Computed properties of SrHfRu2Ge2 (Pmn21)

The starting structure is that of GdRuGe (Pnma), with Gd replaced by equal parts of Sr and Hf in one ordered arrangement.

Structure relaxed by PBE in the program Quantum ESPRESSO. Relaxed separately: the machine-learned potential PET-OMat-S.

Computing times, on virtual CPUs of a shared server
Method | k-points | One run
PBE (Quantum ESPRESSO) | 8×5×5 | 1.8 min on 16 CPUs
PET-OMat-S | n/a | under 1 s on 1 CPU
One run is the wall time to compute the 12-atom cell from scratch, at fixed geometry with those k-points, plus any analysis of its bands, orbitals and charges, which differs between methods.

The density of states is a broadened average over interpolated bands, and can be 20% or more from the value at the Fermi level itself.

The crystal is orthorhombic (Pmn21). Its primitive cell in POSCAR format:
SrHfRu2Ge2
1.0
4.4267 0 0
0 7.39 0
0 0 7.1208
Ge Sr Ru Hf
4 2 4 2
Direct
0.5 0.0705 0.3632
0 0.4499 0.6122
0.5 0.5501 0.1122
0 0.9295 0.8632
0.5 0.2253 0.8312
0 0.7747 0.3312
0 0.5924 0.9297
0.5 0.8815 0.0427
0 0.1185 0.5427
0.5 0.4076 0.4297
0 0.3073 0.221
0.5 0.6927 0.721

Formation energy (eV/atom): PBE gives −0.363, PET-OMat-S gives −0.366
Volume per atom (Å³): PBE gives 19.41, PET-OMat-S gives 19.49
Bulk modulus (GPa): PET-OMat-S gives 69
Density of states within 0.4 eV of E_F (states/eV per atom): PBE gives 0.60

It has no band gap in PBE.

At 0 K, PET-OMat-S finds no imaginary vibration in a supercell of 24 atoms.